Computed properties of Ga5Al3Te3Se5 (P3m1)

The starting structure is that of GaSe (P6_3mc), with 3/8 of the Se replaced by Te and 3/8 of the Ga replaced by Al in one ordered arrangement.

r2SCAN+D3(BJ): meta-GGA DFT (VASP), gave the structure
HSE06+D3(BJ): hybrid DFT (VASP), at the r2SCAN+D3(BJ) geometry

Computing times, on virtual CPUs of a shared Intel Xeon server
Method | k-points | One run
r2SCAN+D3(BJ) (VASP) | 7×7×1 | not given
r2SCAN+D3(BJ) (GPAW) | 7×7×1 | 4.3 min on 8 CPUs
MS2 (GPAW) | 7×7×1 | 3.9 min on 2 CPUs
Hartree-Fock (VASP) | 4×4×1 | not given
HSE06+D3(BJ) (VASP) | 4×4×1 | not given
One run is the wall time to compute the 16-atom cell from scratch, at fixed geometry with those k-points, plus any analysis of its bands, orbitals and charges, which differs between methods.

Spin-orbit coupling is left out of the properties listed below, though the crystal holds Te.

The crystal is trigonal (P3m1). Its primitive cell in POSCAR format:
Ga5Al3Te3Se5
1.0
1.9376 3.3561 0
1.9376 -3.3561 0
0 0 -33.0383
Al Ga Se Te
3 5 5 3
Direct
0 0 0.5385
0.6667 0.3333 0.717
0.6667 0.3333 0.7946
0.3333 0.6667 0.2116
0 0 0.034
0.3333 0.6667 0.2847
0 0 0.9603
0 0 0.4635
0 0 0.6843
0.6667 0.3333 0.9269
0.6667 0.3333 0.0673
0 0 0.827
0.3333 0.6667 0.4297
0 0 0.3254
0 0 0.1709
0.3333 0.6667 0.5794

At 0 K, the machine-learned potential MACE-MPA-0+D3(BJ) finds no imaginary vibration in a supercell of 64 atoms.

Property | Method and value
Band gap (eV) | r2SCAN+D3(BJ) gives 0.85, HSE06+D3(BJ) gives 1.25
Formation energy (eV/atom) | r2SCAN+D3(BJ) gives −0.585
Volume per atom (Å³) | r2SCAN+D3(BJ) gives 26.86
Harmonic-mean electron mass (m_e) | r2SCAN+D3(BJ) gives 0.507

In r2SCAN+D3(BJ) the gap is indirect; the valence edge is mainly Te p. Hartree-Fock typically makes a semiconductor's gap 5.9 eV too wide. Hartree-Fock in the program VASP disagrees on the band gap, giving 6.41 eV. Rev-vdW-DF2 in the program VASP disagrees on the harmonic-mean electron mass, giving 0.122 m_e.